Relaxed structures: InAs

Biaxial strain was applied to InAs in the (001) plane. Positive strain is tensile. The atoms and the rest of the lattice relaxed, so that the only stress is the imposed one.

InAs (F-43m), -1% biaxial strain in the (001) plane, relaxed in PBEsol:
{"group": "I-4m2", "cell": {"a": 4.261, "c": 6.156}, "sites": [["As", "2a", 0, 0, 0], ["In", "2c", 0, 0.5, 0.25]]}

InAs (F-43m), -2% biaxial strain in the (001) plane, relaxed in PBEsol:
{"group": "I-4m2", "cell": {"a": 4.218, "c": 6.223}, "sites": [["As", "2a", 0, 0, 0], ["In", "2c", 0, 0.5, 0.25]]}

InAs (F-43m), -3% biaxial strain in the (001) plane, relaxed in PBEsol:
{"group": "I-4m2", "cell": {"a": 4.175, "c": 6.288}, "sites": [["As", "2a", 0, 0, 0], ["In", "2c", 0, 0.5, 0.25]]}

InAs (F-43m), -3% biaxial strain in the (001) plane, other dimensions held, relaxed in PBEsol:
{"group": "I-4m2", "cell": {"a": 4.175, "c": 6.088}, "sites": [["As", "2a", 0, 0, 0], ["In", "2c", 0, 0.5, 0.25]]}
